Relaxed structures: NiSi

Films of NiSi were cut with (001) or (110) faces. Each has the bulk's composition, and bare surfaces. The in-plane lattice was held at the bulk's, and all atoms relaxed.

The (110) surface of NiSi (P213), 9.6 Å film, relaxed in PBE (VASP):
24
Lattice="4.5184 0 0 0 6.3899 0 0 0 22.2196" pbc="T T F"
Si 1.649 4.453 6.548
Si 0.67 2.142 7.125
Ni 3.919 4.081 7.247
Ni 2.871 1.64 7.9
Ni 0.705 6.361 8.037
Si 2.97 5.788 8.471
Ni 1.585 3.863 8.888
Si 3.827 3.174 9.362
Si 1.511 1.575 9.716
Ni 3.804 0.913 10.288
Si 0.677 5.436 10.313
Ni 2.922 4.813 10.92
Ni 0.663 3.175 11.3
Ni 1.545 0.685 11.932
Si 2.937 2.552 11.906
Si 3.77 0.022 12.503
Si 1.568 4.814 12.858
Ni 3.844 4.124 13.332
Si 0.711 2.2 13.749
Ni 2.964 1.627 14.182
Ni 0.612 6.348 14.32
Ni 1.66 3.906 14.972
Si 2.93 5.846 15.094
Si 3.908 3.534 15.671
